Relaxed structures: V3Cr5

Films of V3Cr5 with (110) faces were cut to different thicknesses. Each has the bulk's composition, and bare surfaces. The in-plane lattice was held at the bulk's, and all atoms relaxed.

V3Cr5 (P4/mmm), relaxed in r2SCAN+rVV10:
{"group": "P4/mmm", "cell": {"a": 2.867, "c": 11.534}, "sites": [["Cr", "1b", 0, 0, 0.5], ["Cr", "2g", 0, 0, 0.2454], ["Cr", "2h", 0.5, 0.5, 0.128], ["V", "1a", 0, 0, 0], ["V", "2h", 0.5, 0.5, 0.3754]]}

The (110) surface of V3Cr5 (P4/mmm), 4.0 Å film, relaxed in r2SCAN:
16
Lattice="11.5617 0 0 0 4.0637 0 0 0 15.02" pbc="T T F"
Cr 1.491 0 6.632
V 4.346 0 6.569
V 7.216 0 6.569
Cr 10.07 0 6.632
V 0 2.032 6.554
Cr 2.824 2.032 6.635
Cr 5.781 2.032 6.594
Cr 8.738 2.032 6.635
Cr 2.824 0 8.385
Cr 5.781 0 8.426
Cr 8.738 0 8.385
Cr 1.491 2.032 8.388
Cr 10.07 2.032 8.388
V 0 0 8.466
V 4.346 2.032 8.451
V 7.216 2.032 8.451

The (110) surface of V3Cr5 (P4/mmm), 4.0 Å film, relaxed in PBEsol:
16
Lattice="11.4854 0 0 0 4.04 0 0 0 15.02" pbc="T T F"
Cr 1.476 0 6.633
V 4.315 0 6.564
V 7.17 0 6.564
Cr 10.009 0 6.633
V 0 2.02 6.555
Cr 2.813 2.02 6.637
Cr 5.743 2.02 6.609
Cr 8.673 2.02 6.637
Cr 2.813 0 8.383
Cr 5.743 0 8.411
Cr 8.673 0 8.383
Cr 1.476 2.02 8.387
Cr 10.009 2.02 8.387
V 0 0 8.465
V 4.315 2.02 8.456
V 7.17 2.02 8.456

The (110) surface of V3Cr5 (P4/mmm), 4.0 Å film, relaxed in r2SCAN+rVV10:
16
Lattice="11.5336 0 0 0 4.0539 0 0 0 15.02" pbc="T T F"
V 0 2.027 6.547
Cr 1.487 0 6.63
V 4.334 0 6.564
V 7.2 0 6.564
Cr 10.047 0 6.63
Cr 2.819 2.027 6.631
Cr 5.767 2.027 6.59
Cr 8.714 2.027 6.631
Cr 2.819 0 8.389
Cr 5.767 0 8.43
Cr 8.714 0 8.389
Cr 1.487 2.027 8.39
Cr 10.047 2.027 8.39
V 0 0 8.473
V 4.334 2.027 8.456
V 7.2 2.027 8.456

The (110) surface of V3Cr5 (P4/mmm), 6.1 Å film, relaxed in r2SCAN:
24
Lattice="11.5617 0 0 0 4.0637 0 0 0 17.04" pbc="T T F"
V 4.345 0 6.49
V 7.216 0 6.49
V 0 2.032 6.452
Cr 5.781 2.032 6.523
Cr 1.502 0 6.593
Cr 10.059 0 6.593
Cr 2.819 2.032 6.578
Cr 8.742 2.032 6.578
V 0 0 8.52
Cr 2.848 0 8.52
Cr 5.781 0 8.52
Cr 8.714 0 8.52
Cr 1.47 2.032 8.52
V 4.342 2.032 8.52
V 7.22 2.032 8.52
Cr 10.092 2.032 8.52
Cr 1.502 0 10.447
Cr 10.059 0 10.447
Cr 2.819 2.032 10.462
Cr 5.781 2.032 10.517
Cr 8.742 2.032 10.462
V 4.345 0 10.55
V 7.216 0 10.55
V 0 2.032 10.588

The (110) surface of V3Cr5 (P4/mmm), 6.1 Å film, relaxed in PBEsol:
24
Lattice="11.4854 0 0 0 4.04 0 0 0 17.04" pbc="T T F"
V 4.315 0 6.497
V 7.17 0 6.497
V 0 2.02 6.464
Cr 5.743 2.02 6.545
Cr 1.491 0 6.606
Cr 9.995 0 6.606
Cr 2.802 2.02 6.593
Cr 8.683 2.02 6.593
V 0 0 8.52
Cr 2.839 0 8.52
Cr 5.743 0 8.52
Cr 8.647 0 8.52
Cr 1.452 2.02 8.52
V 4.311 2.02 8.52
V 7.174 2.02 8.52
Cr 10.033 2.02 8.52
Cr 1.491 0 10.434
Cr 9.995 0 10.434
Cr 2.802 2.02 10.447
Cr 8.683 2.02 10.447
V 4.315 0 10.543
V 7.17 0 10.543
Cr 5.743 2.02 10.495
V 0 2.02 10.576

The (110) surface of V3Cr5 (P4/mmm), 6.1 Å film, relaxed in r2SCAN+rVV10:
24
Lattice="11.5336 0 0 0 4.0539 0 0 0 17.04" pbc="T T F"
V 4.334 0 6.489
V 7.2 0 6.489
V 0 2.027 6.451
Cr 5.767 2.027 6.523
Cr 1.498 0 6.593
Cr 10.036 0 6.593
Cr 2.813 2.027 6.578
Cr 8.72 2.027 6.578
V 0 0 8.52
Cr 2.842 0 8.52
Cr 5.767 0 8.52
Cr 8.691 0 8.52
Cr 1.466 2.027 8.52
V 4.331 2.027 8.52
V 7.202 2.027 8.52
Cr 10.068 2.027 8.52
Cr 1.498 0 10.447
Cr 10.036 0 10.447
Cr 2.813 2.027 10.462
Cr 5.767 2.027 10.517
Cr 8.72 2.027 10.462
V 4.334 0 10.551
V 7.2 0 10.551
V 0 2.027 10.589

The (110) surface of V3Cr5 (P4/mmm), 8.1 Å film, relaxed in r2SCAN:
32
Lattice="11.5617 0 0 0 4.0637 0 0 0 19.06" pbc="T T F"
V 4.343 0 6.503
V 7.219 0 6.503
V 0 2.032 6.501
Cr 5.781 2.032 6.522
Cr 1.498 0 6.595
Cr 10.063 0 6.595
Cr 2.823 2.032 6.584
Cr 8.739 2.032 6.584
V 0 0 8.509
Cr 2.849 0 8.508
Cr 5.781 0 8.493
Cr 8.712 0 8.508
Cr 1.474 2.032 8.509
V 4.341 2.032 8.502
V 7.22 2.032 8.502
Cr 10.087 2.032 8.509
Cr 1.474 0 10.551
V 4.341 0 10.558
V 7.22 0 10.558
Cr 10.087 0 10.551
V 0 2.032 10.551
Cr 2.849 2.032 10.552
Cr 5.781 2.032 10.567
Cr 8.712 2.032 10.552
Cr 2.823 0 12.476
Cr 5.781 0 12.538
Cr 8.739 0 12.476
Cr 1.498 2.032 12.465
Cr 10.063 2.032 12.465
V 0 0 12.559
V 4.343 2.032 12.557
V 7.219 2.032 12.557

The (110) surface of V3Cr5 (P4/mmm), 8.1 Å film, relaxed in PBEsol:
32
Lattice="11.4854 0 0 0 4.04 0 0 0 19.06" pbc="T T F"
V 4.312 0 6.518
V 7.174 0 6.518
V 0 2.02 6.515
Cr 1.485 0 6.617
Cr 10 0 6.617
Cr 2.81 2.02 6.605
Cr 5.743 2.02 6.552
Cr 8.676 2.02 6.605
V 0 0 8.515
Cr 2.837 0 8.514
Cr 5.743 0 8.5
Cr 8.648 0 8.514
Cr 1.459 2.02 8.515
V 4.311 2.02 8.508
V 7.174 2.02 8.508
Cr 10.027 2.02 8.515
Cr 1.459 0 10.545
Cr 10.027 0 10.545
V 0 2.02 10.545
Cr 2.837 2.02 10.546
Cr 8.648 2.02 10.546
V 4.311 0 10.552
V 7.174 0 10.552
Cr 5.743 2.02 10.56
Cr 1.485 2.02 12.443
Cr 10 2.02 12.443
V 0 0 12.545
Cr 2.81 0 12.455
Cr 5.743 0 12.508
Cr 8.676 0 12.455
V 4.312 2.02 12.542
V 7.174 2.02 12.542

The (110) surface of V3Cr5 (P4/mmm), 8.1 Å film, relaxed in r2SCAN+rVV10:
32
Lattice="11.5336 0 0 0 4.0539 0 0 0 19.06" pbc="T T F"
V 4.332 0 6.503
V 7.202 0 6.503
V 0 2.027 6.501
Cr 5.767 2.027 6.523
Cr 1.494 0 6.596
Cr 10.04 0 6.596
Cr 2.817 2.027 6.585
Cr 8.716 2.027 6.585
V 0 0 8.511
Cr 2.843 0 8.51
Cr 5.767 0 8.495
Cr 8.691 0 8.51
Cr 1.47 2.027 8.512
V 4.331 2.027 8.504
V 7.203 2.027 8.504
Cr 10.063 2.027 8.512
Cr 1.47 0 10.548
Cr 10.063 0 10.548
V 0 2.027 10.549
Cr 2.843 2.027 10.55
Cr 8.691 2.027 10.55
V 4.331 0 10.556
V 7.203 0 10.556
Cr 5.767 2.027 10.565
Cr 2.817 0 12.475
Cr 5.767 0 12.537
Cr 8.716 0 12.475
Cr 1.494 2.027 12.464
Cr 10.04 2.027 12.464
V 0 0 12.559
V 4.332 2.027 12.557
V 7.202 2.027 12.557

The (110) surface of V3Cr5 (P4/mmm), 10.1 Å film, relaxed in r2SCAN:
40
Lattice="11.5617 0 0 0 4.0637 0 0 0 21.08" pbc="T T F"
V 4.347 0 6.486
V 7.215 0 6.486
V 0 2.032 6.497
Cr 5.781 2.032 6.492
Cr 1.502 0 6.586
Cr 10.06 0 6.586
Cr 2.824 2.032 6.575
Cr 8.738 2.032 6.575
V 0 0 8.507
Cr 2.845 0 8.505
Cr 5.781 0 8.474
Cr 8.716 0 8.505
Cr 1.476 2.032 8.511
V 4.342 2.032 8.495
V 7.22 2.032 8.495
Cr 10.086 2.032 8.511
Cr 1.484 0 10.54
V 4.351 0 10.54
V 7.211 0 10.54
Cr 10.078 0 10.54
V 0 2.032 10.54
Cr 2.844 2.032 10.54
Cr 5.781 2.032 10.54
Cr 8.717 2.032 10.54
V 0 0 12.573
Cr 2.845 0 12.575
Cr 5.781 0 12.606
Cr 8.716 0 12.575
Cr 1.476 2.032 12.569
V 4.342 2.032 12.585
V 7.22 2.032 12.585
Cr 10.086 2.032 12.569
Cr 1.502 0 14.494
Cr 10.06 0 14.494
Cr 2.824 2.032 14.505
Cr 8.738 2.032 14.505
V 4.347 0 14.594
V 7.215 0 14.594
V 0 2.032 14.583
Cr 5.781 2.032 14.588

The (110) surface of V3Cr5 (P4/mmm), 10.1 Å film, relaxed in PBEsol:
40
Lattice="11.4854 0 0 0 4.04 0 0 0 21.08" pbc="T T F"
V 4.314 0 6.507
V 7.172 0 6.507
V 0 2.02 6.511
Cr 5.743 2.02 6.531
Cr 1.486 0 6.614
Cr 9.999 0 6.614
Cr 2.81 2.02 6.602
Cr 8.675 2.02 6.602
V 0 0 8.517
Cr 2.835 0 8.519
Cr 5.743 0 8.489
Cr 8.651 0 8.519
Cr 1.459 2.02 8.523
V 4.311 2.02 8.507
V 7.174 2.02 8.507
Cr 10.026 2.02 8.523
Cr 1.467 0 10.54
V 4.318 0 10.54
V 7.168 0 10.54
Cr 10.018 0 10.54
V 0 2.02 10.54
Cr 2.831 2.02 10.54
Cr 5.743 2.02 10.54
Cr 8.654 2.02 10.54
V 0 0 12.563
Cr 2.835 0 12.561
Cr 5.743 0 12.591
Cr 8.651 0 12.561
Cr 1.459 2.02 12.557
V 4.311 2.02 12.573
V 7.174 2.02 12.573
Cr 10.026 2.02 12.557
Cr 1.486 0 14.466
Cr 9.999 0 14.466
Cr 2.81 2.02 14.478
Cr 5.743 2.02 14.549
Cr 8.675 2.02 14.478
V 4.314 0 14.573
V 7.172 0 14.573
V 0 2.02 14.569

The (110) surface of V3Cr5 (P4/mmm), 10.1 Å film, relaxed in r2SCAN+rVV10:
40
Lattice="11.5336 0 0 0 4.0539 0 0 0 21.08" pbc="T T F"
V 4.335 0 6.488
V 7.198 0 6.488
V 0 2.027 6.498
Cr 5.767 2.027 6.495
Cr 1.497 0 6.589
Cr 10.037 0 6.589
Cr 2.818 2.027 6.578
Cr 8.716 2.027 6.578
V 0 0 8.511
Cr 2.839 0 8.509
Cr 5.767 0 8.478
Cr 8.694 0 8.509
Cr 1.472 2.027 8.515
V 4.331 2.027 8.499
V 7.203 2.027 8.499
Cr 10.062 2.027 8.515
Cr 1.479 0 10.54
V 4.34 0 10.54
V 7.194 0 10.54
Cr 10.054 0 10.54
V 0 2.027 10.54
Cr 2.838 2.027 10.54
Cr 5.767 2.027 10.54
Cr 8.695 2.027 10.54
V 0 0 12.569
Cr 2.839 0 12.571
Cr 5.767 0 12.602
Cr 8.694 0 12.571
Cr 1.472 2.027 12.565
V 4.331 2.027 12.581
V 7.203 2.027 12.581
Cr 10.062 2.027 12.565
Cr 1.497 0 14.491
Cr 10.037 0 14.491
Cr 2.818 2.027 14.502
Cr 8.716 2.027 14.502
V 4.335 0 14.592
V 7.198 0 14.592
V 0 2.027 14.582
Cr 5.767 2.027 14.585
